Computed properties of SnTeO5 (Pnma)

SnTeO5 was built from TiSO5 (Pnma) by replacing Ti by Sn, then replacing S by Te.

Method
The DFT code relaxed the cell in PBE, with the DFT code's soft PAW datasets, plane waves to 420 eV, Gaussian smearing of 0.02 eV. That geometry also served for the hybrid HSE06. A copy was also relaxed with the machine-learned potential MACE-MPA-0 and r2SCAN.

Computing times, on virtual CPUs of a shared Intel Xeon (Granite Rapids) server
Method | k-points | One run
PBE | 2×4×3 | 1.8 min on 2 CPUs
r2SCAN | 2×4×3 | 72 s on 2 CPUs
HSE06 | 1×2×2 | 4.6 min on 2 CPUs
MACE-MPA-0 | n/a | under 1 s on 1 CPU
One run is the wall time to compute the 28-atom cell from scratch, at fixed geometry with those k-points, plus any analysis of its bands, orbitals and charges, which differs between methods.

A machine-learned potential finds that this structure, once disturbed, distorts and gains at least 112 meV per atom. Spin-orbit coupling is left out of the properties listed below, though the crystal holds Te.

Structure
Orthorhombic, Pnma (No. 62), with a = 12.414 Å, b = 5.848 Å, c = 7.191 Å
O 4c (0.0943, 3/4, 0.302), 4a (0, 0, 0), 4c (0.1990, 1/4, 0.011), 8d (0.1224, 0.023, 0.649)
Te 4c (0.3458, 1/4, 0.035)
Sn 4c (0.0539, 1/4, 0.851)

Sn has 6 O at 1.93 to 2.14 Å; Te has 4 O at 1.83 to 1.84 Å.

Properties
Band gap (eV): PBE gives 0.00, HSE06 gives 0.81, r2SCAN gives 0.18
Formation energy (eV/atom): PBE gives −0.893, MACE-MPA-0 gives −1.102, r2SCAN gives −1.030
Volume per atom (Å³): PBE gives 18.64, MACE-MPA-0 gives 19.04, r2SCAN gives 17.99
Highest TO phonon at Γ (cm⁻¹): PBE gives 916, MACE-MPA-0 gives 852

It has no band gap in PBE.

Stability
At 0 K, PBE finds it unstable, with imaginary vibration at the zone centre (down to 163i cm⁻¹).